Orthorhombic Li10Pr2Fe from first principles

The starting structure is that of Ce2PdGa10 (I4/mmm), with Ce replaced by Pr, Pd replaced by Fe, and Ga replaced by Li.

Method
VASP relaxed the atoms and the lattice in PBE, with PBE PAW potentials (Li_sv, Fe_pv, Pr_3), a 520 eV cutoff, Gaussian smearing of 0.1 eV and 4×4×4 k-points along the computed cell's own vectors. The spins are collinear and spin–orbit coupling is left out, so no moment has an orbital part. An atom's moment is the part within a sphere round it, so the atoms' moments needn't add up to the cell's. In a test, such moments on V to Ni lay typically 0.2 to 0.4 μB from measured ordered moments. In a test, a search of spin orders like the one below ended with antiparallel spins for three in four known antiferromagnets, and with parallel ones for seven in eight ferromagnets.

Computing times, on virtual CPUs of a shared server
Method | k-points | Work | Runs | Total CPU time
PBE (VASP) | 4×4×4 | 1 cell of 26 atoms, relaxed | 16 | 15 h
A total includes any relaxation, mostly from another method's geometry, and further runs for band edges, spin states, other properties or references, whose cells and meshes can differ.

A machine-learned potential finds that the relaxed structure, once disturbed, distorts and gains about 70 meV per atom or more. The atoms moved far, or the cell changed much in shape, as it relaxed. So its bonds may not be those of the starting structure. The 4f electrons of Pr are frozen in the core, as in Pr³⁺, so no computed moment includes theirs. By Hund's rules the free ion has 3.2 μB, from spin and orbit together, and a crystal's field can lower that. The PBE formation energy is against the pure elements, each relaxed by the same method, and has no fitted corrections. In a test on known compounds, such values lay typically 0.05 eV per atom from measured enthalpies, and over 0.18 in one case of ten.

Structure
The crystal is orthorhombic (Fmmm). Its 26-atom cell in extended XYZ format, in Å:
26
Lattice="4.2019 4.2019 0 -6.7021 6.7021 0 -3.351 3.351 9.7399" pbc="T T T"
Li -4.601 8.803 5.843
Li -1.25 5.452 3.897
Li -4.601 8.803 8.58
Li 1.476 4.827 4.87
Li -0.625 2.726 4.87
Li -7.327 9.428 8.537
Li -5.226 11.529 8.537
Li 1.476 4.827 1.203
Li -0.625 2.726 1.203
Li -1.25 5.452 1.159
Li -3.351 3.351 5.843
Li -6.702 6.702 3.897
Li -3.351 3.351 8.58
Li -3.976 6.077 4.87
Li -1.875 8.178 4.87
Li -1.875 8.178 8.537
Li -3.976 6.077 8.537
Li -3.976 6.077 1.203
Li -1.875 8.178 1.203
Li -6.702 6.702 1.159
Fe 2.101 2.101 0
Fe -3.351 3.351 0
Pr -4.601 8.803 2.57
Pr -1.25 5.452 7.17
Pr -3.351 3.351 2.57
Pr -6.702 6.702 7.17

Spin moments in μB, without the 4f electrons of Pr, in the same order of atoms:
PBE: 0.00 0.00 0.01 0.00 0.00 0.00 0.00 0.00 0.00 0.01 0.00 0.00 −0.01 0.00 0.00 0.00 0.00 0.00 0.00 −0.01 2.06 −2.06 −0.21 −0.21 0.21 0.21

Results
Net spin moment of the 26-atom cell, without the 4f electrons of Pr: PBE gives 0.00 μB
Formation energy: PBE gives 0.176 eV/atom
Volume: PBE gives 21.10 Å³ per atom

In PBE the state given has antiparallel spins that cancel, and no gap or one of under 0.1 eV. Its spins started with sizes of 3 μB on Fe. The cell was doubled to hold this order. The crystal was first relaxed from a start with parallel spins, and two other patterns of signs were then tried at that geometry. The lower lay 37 meV per atom of Fe below the first state, so it was relaxed in its turn and is the one given. The first had parallel spins, with a net moment of 1.95 μB for this cell. An order that wasn't tried may lie lower. The relaxation kept the symmetry of the atoms and their starting spins. Any distortions of under 0.02 Å were then averaged out. The crystal started in the space group I4/mmm and ended in Fmmm. That change may belong to this one state at 0 K, and need not be seen in a sample.

As the formation energy is positive, the crystal is unstable against its elements in this method.